Relaxed structures: TiTaMo2

In TiTaMo2, one Ta atom in 8 was replaced by Sc or V. All runs used one cell of 32 atoms, in which the atoms and the lattice relaxed.

TiTaMo2 (P4/mmm), relaxed in HSE12:
{"group": "P4/mmm", "cell": {"a": 4.502, "c": 3.162}, "sites": [["Mo", "2e", 0, 0.5, 0.5], ["Ta", "1c", 0.5, 0.5, 0], ["Ti", "1a", 0, 0, 0]]}

Sc substituting for Ta in TiTaMo2 (P4/mmm), 1 in 8, relaxed in r2SCAN:
{"group": "I4/mmm", "cell": {"a": 9.034, "c": 12.766}, "sites": [["Mo", "16n", 0, 0.2495, 0.1245], ["Mo", "16n", 0, 0.2542, 0.3726], ["Sc", "2b", 0, 0, 0.5], ["Ta", "2a", 0, 0, 0], ["Ta", "4c", 0, 0.5, 0], ["Ta", "4d", 0, 0.5, 0.25], ["Ta", "4e", 0, 0, 0.2507], ["Ti", "8f", 0.25, 0.25, 0.25], ["Ti", "8h", 0.2496, 0.2496, 0.5]]}

Sc substituting for Ta in TiTaMo2 (P4/mmm), 1 in 8, relaxed in PBEsol:
{"group": "I4/mmm", "cell": {"a": 8.961, "c": 12.676}, "sites": [["Mo", "16n", 0, 0.2496, 0.3754], ["Mo", "16n", 0, 0.2536, 0.1271], ["Sc", "2a", 0, 0, 0], ["Ta", "2b", 0, 0, 0.5], ["Ta", "4c", 0, 0.5, 0], ["Ta", "4d", 0, 0.5, 0.25], ["Ta", "4e", 0, 0, 0.2494], ["Ti", "8f", 0.25, 0.25, 0.25], ["Ti", "8h", 0.2496, 0.2496, 0]]}

Sc substituting for Ta in TiTaMo2 (P4/mmm), 1 in 8, relaxed in r2SCAN+SOC:
{"group": "I4/mmm", "cell": {"a": 9.033, "c": 12.771}, "sites": [["Mo", "16n", 0, 0.2495, 0.1245], ["Mo", "16n", 0, 0.2542, 0.3725], ["Sc", "2b", 0, 0, 0.5], ["Ta", "2a", 0, 0, 0], ["Ta", "4c", 0, 0.5, 0], ["Ta", "4d", 0, 0.5, 0.25], ["Ta", "4e", 0, 0, 0.2506], ["Ti", "8f", 0.25, 0.25, 0.25], ["Ti", "8h", 0.2495, 0.2495, 0.5]]}

Sc substituting for Ta in TiTaMo2 (P4/mmm), 1 in 8, relaxed in HSE06:
{"group": "I4/mmm", "cell": {"a": 9.007, "c": 12.736}, "sites": [["Mo", "16n", 0, 0.2495, 0.1243], ["Mo", "16n", 0, 0.2549, 0.3721], ["Sc", "2b", 0, 0, 0.5], ["Ta", "2a", 0, 0, 0], ["Ta", "4c", 0, 0.5, 0], ["Ta", "4d", 0, 0.5, 0.25], ["Ta", "4e", 0, 0, 0.2509], ["Ti", "8f", 0.25, 0.25, 0.25], ["Ti", "8h", 0.2481, 0.2481, 0.5]]}

Sc substituting for Ta in TiTaMo2 (P4/mmm), 1 in 8, relaxed in HSE12:
{"group": "I4/mmm", "cell": {"a": 8.999, "c": 12.736}, "sites": [["Mo", "16n", 0, 0.2498, 0.3759], ["Mo", "16n", 0, 0.2549, 0.1283], ["Sc", "2a", 0, 0, 0], ["Ta", "2b", 0, 0, 0.5], ["Ta", "4c", 0, 0.5, 0], ["Ta", "4d", 0, 0.5, 0.25], ["Ta", "4e", 0, 0, 0.2494], ["Ti", "8f", 0.25, 0.25, 0.25], ["Ti", "8h", 0.2469, 0.2469, 0]]}

V substituting for Ta in TiTaMo2 (P4/mmm), 1 in 8, relaxed in r2SCAN:
{"group": "I4/mmm", "cell": {"a": 9.003, "c": 12.668}, "sites": [["Mo", "16n", 0, 0.2455, 0.3778], ["Mo", "16n", 0, 0.251, 0.1258], ["Ta", "2a", 0, 0, 0], ["Ta", "4c", 0, 0.5, 0], ["Ta", "4d", 0, 0.5, 0.25], ["Ta", "4e", 0, 0, 0.251], ["Ti", "8f", 0.25, 0.25, 0.25], ["Ti", "8h", 0.2497, 0.2497, 0], ["V", "2b", 0, 0, 0.5]]}

V substituting for Ta in TiTaMo2 (P4/mmm), 1 in 8, relaxed in PBEsol:
{"group": "I4/mmm", "cell": {"a": 8.93, "c": 12.588}, "sites": [["Mo", "16n", 0, 0.2461, 0.3774], ["Mo", "16n", 0, 0.2508, 0.1256], ["Ta", "2a", 0, 0, 0], ["Ta", "4c", 0, 0.5, 0], ["Ta", "4d", 0, 0.5, 0.25], ["Ta", "4e", 0, 0, 0.2511], ["Ti", "8f", 0.25, 0.25, 0.25], ["Ti", "8h", 0.2497, 0.2497, 0.5], ["V", "2b", 0, 0, 0.5]]}

V substituting for Ta in TiTaMo2 (P4/mmm), 1 in 8, relaxed in r2SCAN+SOC:
{"group": "I4/mmm", "cell": {"a": 9.002, "c": 12.672}, "sites": [["Mo", "16n", 0, 0.2456, 0.3777], ["Mo", "16n", 0, 0.251, 0.1258], ["Ta", "2a", 0, 0, 0], ["Ta", "4c", 0, 0.5, 0], ["Ta", "4d", 0, 0.5, 0.25], ["Ta", "4e", 0, 0, 0.2508], ["Ti", "8f", 0.25, 0.25, 0.25], ["Ti", "8h", 0.2497, 0.2497, 0], ["V", "2b", 0, 0, 0.5]]}

V substituting for Ta in TiTaMo2 (P4/mmm), 1 in 8, relaxed in HSE06:
{"group": "I4/mmm", "cell": {"a": 8.991, "c": 12.582}, "sites": [["Mo", "16n", 0, 0.2431, 0.3802], ["Mo", "16n", 0, 0.2521, 0.1269], ["Ta", "2a", 0, 0, 0], ["Ta", "4c", 0, 0.5, 0], ["Ta", "4d", 0, 0.5, 0.25], ["Ta", "4e", 0, 0, 0.2509], ["Ti", "8f", 0.25, 0.25, 0.25], ["Ti", "8h", 0.2463, 0.2463, 0], ["V", "2b", 0, 0, 0.5]]}

V substituting for Ta in TiTaMo2 (P4/mmm), 1 in 8, relaxed in HSE12:
{"group": "I4/mmm", "cell": {"a": 9.079, "c": 12.361}, "sites": [["Mo", "16n", 0, 0.2442, 0.3844], ["Mo", "16n", 0, 0.2507, 0.1299], ["Ta", "2a", 0, 0, 0], ["Ta", "4c", 0, 0.5, 0], ["Ta", "4d", 0, 0.5, 0.25], ["Ta", "4e", 0, 0, 0.254], ["Ti", "8f", 0.25, 0.25, 0.25], ["Ti", "8h", 0.242, 0.242, 0], ["V", "2b", 0, 0, 0.5]]}
